Tetragonal Nb8Os from first principles

This crystal was built from Nb8Ru (I4/mmm) by replacing Ru by Os.

r2SCAN: meta-GGA DFT (VASP), gave the structure
PBEsol: plane-wave DFT (GPAW), relaxed for itself
PET-OMat-S: machine-learned potential, relaxed for itself

Computing times, on virtual CPUs of a shared Intel Xeon server
Method | k-points | One run
r2SCAN (VASP) | 10×10×10 | not given
r2SCAN (GPAW) | 10×10×10 | 20 min on 8 CPUs
PBEsol (GPAW) | 10×10×10 | 6.8 min on 8 CPUs
MN12-L (VASP) | 10×10×10 | not given
SCAN (VASP) | 10×10×10 | not given
PET-OMat-S | n/a | under 1 s on 1 CPU
One run is the wall time to compute the 9-atom cell from scratch, at fixed geometry with those k-points, plus any analysis of its bands, orbitals and charges, which differs between methods.

The density of states is a broadened average over interpolated bands, and can be 20% or more from the value at the Fermi level itself.

Tetragonal, I4/mmm (No. 139), with a = 9.811 Å, c = 3.258 Å
Nb 8h (0.337, 0.337, 0), 8i (0, 0.331, 0)
Os 2a (0, 0, 0)

Method | Volume per atom (Å³) | Bulk modulus (GPa) | Density of states at E_F (states/eV per atom)
r2SCAN | 17.43 | n/a | 0.99
PBEsol | 16.94 | n/a | 0.95
PET-OMat-S | 17.79 | 191 | n/a

It has no band gap in r2SCAN, and the states at the Fermi level are mainly Nb d.

At 0 K, PET-OMat-S finds no imaginary vibration in a supercell of 36 atoms.